Relaxed structures: Lu2Si2O7

A uniaxial stress strained Lu2Si2O7 along [100]. Positive strain is tensile. The atoms and the rest of the lattice relaxed, so that the only stress is the imposed one.

Lu2Si2O7 (C2/m), -2.4% uniaxial strain along [100], relaxed in PBEsol (VASP):
{"group": "C2/m", "cell": {"a": 6.584, "b": 8.908, "c": 4.788, "beta": 102.26}, "sites": [["Lu", "4g", 0, 0.309, 0], ["O", "2c", 0, 0, 0.5], ["O", "4i", 0.1092, 0.5, 0.2856], ["O", "8j", 0.2355, 0.1521, 0.2181], ["Si", "4i", 0.2238, 0, 0.4085]]}

Lu2Si2O7 (C2/m), -1.2% uniaxial strain along [100], relaxed in PBEsol (VASP):
{"group": "C2/m", "cell": {"a": 6.664, "b": 8.871, "c": 4.765, "beta": 102.13}, "sites": [["Lu", "4g", 0, 0.3082, 0], ["O", "2c", 0, 0, 0.5], ["O", "4i", 0.1112, 0.5, 0.2847], ["O", "8j", 0.2362, 0.1523, 0.2185], ["Si", "4i", 0.2226, 0, 0.4098]]}

Lu2Si2O7 (C2/m), +1.2% uniaxial strain along [100], relaxed in PBEsol (VASP):
{"group": "C2/m", "cell": {"a": 6.826, "b": 8.804, "c": 4.717, "beta": 101.95}, "sites": [["Lu", "4g", 0, 0.3068, 0], ["O", "2c", 0, 0, 0.5], ["O", "4i", 0.1146, 0.5, 0.283], ["O", "8j", 0.2371, 0.1528, 0.2189], ["Si", "4i", 0.2203, 0, 0.412]]}

Lu2Si2O7 (C2/m), +2.4% uniaxial strain along [100], relaxed in PBEsol (VASP):
{"group": "C2/m", "cell": {"a": 6.907, "b": 8.776, "c": 4.694, "beta": 101.89}, "sites": [["Lu", "4g", 0, 0.3062, 0], ["O", "2c", 0, 0, 0.5], ["O", "4i", 0.116, 0.5, 0.2823], ["O", "8j", 0.2371, 0.1531, 0.2189], ["Si", "4i", 0.2191, 0, 0.4128]]}

Lu2Si2O7 (C2/m), +2.4% uniaxial strain along [100], other dimensions held, relaxed in PBEsol (VASP):
{"group": "C2/m", "cell": {"a": 6.907, "b": 8.835, "c": 4.746, "beta": 102.3}, "sites": [["Lu", "4g", 0, 0.3077, 0], ["O", "2c", 0, 0, 0.5], ["O", "4i", 0.1162, 0.5, 0.2845], ["O", "8j", 0.2357, 0.1522, 0.2174], ["Si", "4i", 0.2182, 0, 0.411]]}
